Relaxed structures: MgCd2S3

In MgCd2S3, one Cd atom in 12 (site 2 of 2) was replaced by In or Hg. All runs used one cell of 36 atoms, in which the atoms and the lattice relaxed.

In substituting for Cd (site 2 of 2) in MgCd2S3 (P63mc), 1 in 12, spin-polarized, relaxed in r2SCAN (VASP):
{"group": "P31m", "cell": {"a": 7.141, "c": 20.172}, "sites": [["Cd", "1a", 0, 0, 0.4969], ["Cd", "2b", "1/3", "2/3", 0.1699], ["Cd", "2b", "1/3", "2/3", 0.5006], ["Cd", "3c", 0, 0.6645, 0.9951], ["Cd", "3c", 0, 0.6689, 0.6693], ["In", "1a", 0, 0, 0.1702], ["Mg", "1a", 0, 0, 0.8317], ["Mg", "2b", "1/3", "2/3", 0.8298], ["Mg", "3c", 0, 0.6635, 0.3348], ["S", "1a", 0, 0, 0.3036], ["S", "1a", 0, 0, 0.624], ["S", "1a", 0, 0, 0.9535], ["S", "2b", "1/3", "2/3", 0.2967], ["S", "2b", "1/3", "2/3", 0.6267], ["S", "2b", "1/3", "2/3", 0.9513], ["S", "3c", 0, 0.6597, 0.1224], ["S", "3c", 0, 0.6639, 0.4559], ["S", "3c", 0, 0.6678, 0.7959]]}

In substituting for Cd (site 2 of 2) in MgCd2S3 (P63mc), 1 in 12, spin-polarized, relaxed in PBE (Quantum ESPRESSO):
{"group": "P31m", "cell": {"a": 7.202, "c": 20.295}, "sites": [["Cd", "1a", 0, 0, 0.4975], ["Cd", "2b", "1/3", "2/3", 0.1701], ["Cd", "2b", "1/3", "2/3", 0.5002], ["Cd", "3c", 0, 0.6647, 0.9951], ["Cd", "3c", 0, 0.6683, 0.669], ["In", "1a", 0, 0, 0.1694], ["Mg", "1a", 0, 0, 0.8315], ["Mg", "2b", "1/3", "2/3", 0.8298], ["Mg", "3c", 0, 0.6638, 0.3347], ["S", "1a", 0, 0, 0.3022], ["S", "1a", 0, 0, 0.6246], ["S", "1a", 0, 0, 0.9538], ["S", "2b", "1/3", "2/3", 0.2968], ["S", "2b", "1/3", "2/3", 0.6265], ["S", "2b", "1/3", "2/3", 0.9519], ["S", "3c", 0, 0.6584, 0.1227], ["S", "3c", 0, 0.6647, 0.4561], ["S", "3c", 0, 0.6676, 0.7958]]}

Hg substituting for Cd (site 2 of 2) in MgCd2S3 (P63mc), 1 in 12, relaxed in r2SCAN (VASP):
{"group": "P31m", "cell": {"a": 7.132, "c": 20.051}, "sites": [["Cd", "1a", 0, 0, 0.4978], ["Cd", "2b", "1/3", "2/3", 0.1694], ["Cd", "2b", "1/3", "2/3", 0.4982], ["Cd", "3c", 0, 0.6669, 0.6692], ["Cd", "3c", 0, 0.6669, 0.9976], ["Hg", "1a", 0, 0, 0.1705], ["Mg", "1a", 0, 0, 0.8317], ["Mg", "2b", "1/3", "2/3", 0.8316], ["Mg", "3c", 0, 0.6655, 0.3321], ["S", "1a", 0, 0, 0.2985], ["S", "1a", 0, 0, 0.6251], ["S", "1a", 0, 0, 0.9538], ["S", "2b", "1/3", "2/3", 0.2966], ["S", "2b", "1/3", "2/3", 0.6253], ["S", "2b", "1/3", "2/3", 0.9537], ["S", "3c", 0, 0.6647, 0.1248], ["S", "3c", 0, 0.6663, 0.4542], ["S", "3c", 0, 0.6667, 0.7965]]}

Hg substituting for Cd (site 2 of 2) in MgCd2S3 (P63mc), 1 in 12, relaxed in PBE (Quantum ESPRESSO):
{"group": "P31m", "cell": {"a": 7.188, "c": 20.188}, "sites": [["Cd", "1a", 0, 0, 0.4979], ["Cd", "2b", "1/3", "2/3", 0.1693], ["Cd", "2b", "1/3", "2/3", 0.4983], ["Cd", "3c", 0, 0.6668, 0.9975], ["Cd", "3c", 0, 0.6669, 0.669], ["Hg", "1a", 0, 0, 0.1701], ["Mg", "1a", 0, 0, 0.8316], ["Mg", "2b", "1/3", "2/3", 0.8315], ["Mg", "3c", 0, 0.6657, 0.3322], ["S", "1a", 0, 0, 0.2982], ["S", "1a", 0, 0, 0.6252], ["S", "1a", 0, 0, 0.954], ["S", "2b", "1/3", "2/3", 0.2965], ["S", "2b", "1/3", "2/3", 0.6255], ["S", "2b", "1/3", "2/3", 0.954], ["S", "3c", 0, 0.6645, 0.1248], ["S", "3c", 0, 0.6664, 0.4546], ["S", "3c", 0, 0.6667, 0.7962]]}
